Relaxed structures: TaNbO5

In TaNbO5, one Nb atom in 4 was replaced by Zr or W. All runs used one cell of 28 atoms, in which the atoms and the lattice relaxed.

Zr substituting for Nb in TaNbO5 (P2/m), 1 in 4, relaxed in PBEsol (VASP):
28
Lattice="0 -1.8415 6.5091 0 7.7142 0.1658 -7.7422 0 0" pbc="T T T"
O -3.871 0.995 0.839
O -3.871 4.718 0.835
O 0 0.971 0.894
O 0 4.802 0.899
O -5.812 2.848 1.349
O -1.93 2.848 1.349
Nb -3.871 2.858 1.4
Ta 0 2.919 1.443
Zr -3.871 6.711 1.467
Ta 0 6.784 1.518
O -5.873 6.476 1.645
O -1.869 6.476 1.645
O -3.871 -0.765 3.325
O 0 -0.717 3.294
O -3.871 2.938 3.297
O 0 3.015 3.335
Nb -3.871 -0.853 5.141
Ta 0 -0.812 5.169
O -5.809 3.044 5.237
Nb -3.871 2.983 5.206
O -1.933 3.044 5.237
O -5.816 -0.902 5.278
O -1.927 -0.902 5.278
Ta 0 3.03 5.264
O -3.871 1.064 5.638
O 0 1.089 5.711
O -3.871 4.902 5.741
O 0 4.943 5.848

Zr substituting for Nb in TaNbO5 (P2/m), 1 in 4, relaxed in r2SCAN (VASP):
28
Lattice="0 -1.8453 6.5361 0 7.7203 0.1636 -7.7507 0 0" pbc="T T T"
O -3.875 0.989 0.849
O -3.875 4.708 0.839
O 0 0.982 0.9
O 0 4.811 0.899
Nb -3.875 2.848 1.414
O -5.821 2.851 1.361
O -1.93 2.851 1.361
Ta 0 2.936 1.457
Zr -3.875 6.703 1.474
Ta 0 6.807 1.527
O -5.885 6.492 1.63
O -1.866 6.492 1.63
O -3.875 -0.803 3.342
O 0 -0.709 3.306
O -3.875 2.922 3.313
O 0 3.04 3.349
Nb -3.875 -0.876 5.155
Ta 0 -0.804 5.182
Nb -3.875 2.962 5.222
O -5.824 -0.896 5.302
O -1.926 -0.896 5.302
O -5.816 3.043 5.261
O -1.935 3.043 5.261
Ta 0 3.04 5.28
O -3.875 1.052 5.656
O 0 1.095 5.731
O -3.875 4.894 5.768
O 0 4.953 5.865

W substituting for Nb in TaNbO5 (P2/m), 1 in 4, relaxed in r2SCAN (VASP):
28
Lattice="0 -1.9513 6.5236 0 7.6592 0.0209 -7.7088 0 0" pbc="T T T"
O 0 0.945 0.839
O -3.854 0.922 0.891
O -3.854 4.831 0.93
O 0 4.779 0.855
O -5.773 2.865 1.328
O -1.936 2.865 1.328
O -5.751 6.699 1.347
O -1.957 6.699 1.347
Nb -3.854 2.876 1.381
Ta 0 2.856 1.361
W -3.854 6.708 1.372
Ta 0 6.69 1.366
O -3.854 -0.939 3.206
O 0 2.837 3.269
O -3.854 2.881 3.284
O 0 6.683 3.265
Nb -3.854 -0.966 5.147
Ta 0 -0.997 5.143
O -5.771 -1.009 5.168
O -1.937 -1.009 5.168
O -5.773 2.833 5.235
O -1.936 2.833 5.235
Ta 0 2.832 5.166
Nb -3.854 2.854 5.169
O -3.854 0.924 5.71
O 0 0.913 5.682
O 0 4.744 5.686
O -3.854 4.761 5.747
